Relaxed structures: Mn2AuZn

A uniaxial stress strained Mn2AuZn along [001]. Positive strain is tensile. The atoms and the rest of the lattice relaxed, so that the only stress is the imposed one.

Mn2AuZn (P4/mmm), -0.75% uniaxial strain along [001], spin-polarized, relaxed in PBE (VASP):
{"group": "P4/mmm", "cell": {"a": 3.241, "c": 5.769}, "sites": [["Au", "1d", 0.5, 0.5, 0.5], ["Mn", "2g", 0, 0, 0.2383], ["Zn", "1c", 0.5, 0.5, 0]]}

Mn2AuZn (P4/mmm), -1.5% uniaxial strain along [001], spin-polarized, relaxed in PBE (VASP):
{"group": "P4/mmm", "cell": {"a": 3.252, "c": 5.725}, "sites": [["Au", "1d", 0.5, 0.5, 0.5], ["Mn", "2g", 0, 0, 0.2386], ["Zn", "1c", 0.5, 0.5, 0]]}

Mn2AuZn (P4/mmm), -2.25% uniaxial strain along [001], spin-polarized, relaxed in PBE (VASP):
{"group": "P4/mmm", "cell": {"a": 3.263, "c": 5.681}, "sites": [["Au", "1d", 0.5, 0.5, 0.5], ["Mn", "2g", 0, 0, 0.2389], ["Zn", "1c", 0.5, 0.5, 0]]}

Mn2AuZn (P4/mmm), -2.25% uniaxial strain along [001], other dimensions held, spin-polarized, relaxed in PBE (VASP):
{"group": "P4/mmm", "cell": {"a": 3.23, "c": 5.681}, "sites": [["Au", "1d", 0.5, 0.5, 0.5], ["Mn", "2g", 0, 0, 0.2379], ["Zn", "1c", 0.5, 0.5, 0]]}
